WMoPAs3 (Cm)

The starting structure is that of Mo2PAs3 (Cm), with half of the Mo replaced by W in one ordered arrangement.

The geometry is from r2SCAN (our DFT code, 500 eV cutoff) under symmetry constraints. Values from the hybrid HSE06 (our DFT code), PBEsol (our DFT code) and the machine-learned potential PET-OMat-S follow a separate relaxation.

Computing times, on virtual CPUs of a shared Intel Xeon server
Method | k-points | One run
r2SCAN (our DFT code) | 13×13×6 | 2.3 min on 2 CPUs
r2SCAN (VASP) | 13×13×6 | not given
PBEsol (our DFT code) | 13×13×6 | 2.6 min on 1 CPU
TASK (VASP) | 13×13×6 | not given
r2SCAN+SOC (our DFT code) | 13×13×6 | 3.6 min on 4 CPUs
HSE06 (our DFT code) | 11×11×5 | 2.1 min on 8 CPUs
PET-OMat-S | n/a | under 1 s on 1 CPU
PBEsol+DMFT (w2dynamics) | 12×12×12 | not given
One run is the wall time to compute the 6-atom cell from scratch, at fixed geometry with those k-points, plus any analysis of its bands, orbitals and charges, which differs between methods. DMFT's k-points and times are for primitive cells, which can have fewer atoms, and one run covers its bands and all the iterations of its loop.

The formation energy's elemental references include orthorhombic P. HSE06 tends to make a metal's bands too wide and its moments too large, so a GGA is often nearer to measurement. The density of states is a broadened average over interpolated bands, and can be 20% or more from the value at the Fermi level itself.

The crystal is monoclinic (Cm). Its primitive cell in fractional coordinates:
a, b, c = 4.762, 4.762, 7.672 Å; α, β, γ = 117.83°, 117.83°, 40.58°
P 0.8504 0.8504 0.4714
As 0.5996 0.5996 0.8917
As 0.4066 0.4066 0.1059
As 0.1342 0.1342 0.5267
Mo 0.163 0.163 0.2107
W 0.8463 0.8463 0.7935

Formation energy (eV/atom): r2SCAN gives −0.244, HSE06 gives −0.294, PBEsol gives −0.300, PET-OMat-S gives −0.220
Volume per atom (Å³): r2SCAN gives 16.36, HSE06 gives 16.00, PBEsol gives 16.00, PET-OMat-S gives 16.57
Bulk modulus (GPa): PET-OMat-S gives 140
Density of states at E_F (states/eV per atom): r2SCAN gives 0.28, HSE06 gives 0.15, PBEsol gives 0.31

It has no band gap in r2SCAN, and the states at the Fermi level are mainly Mo d and W d. It has none in HSE06 either. Dynamical mean-field theory (PBEsol+DMFT in w2dynamics; U = 3.2 eV and J = 0.53 eV on Mo d; a static U of 2 eV on As p and 2 eV on P p) describes the paramagnet at 600 K. Such results depend on U and J, and some true Mott insulators stay metals. The paramagnet is a Fermi liquid. It has a mass enhancement of 1.0 and no large unscreened d moment.

At 0 K, PET-OMat-S finds no imaginary vibration in a supercell of 48 atoms.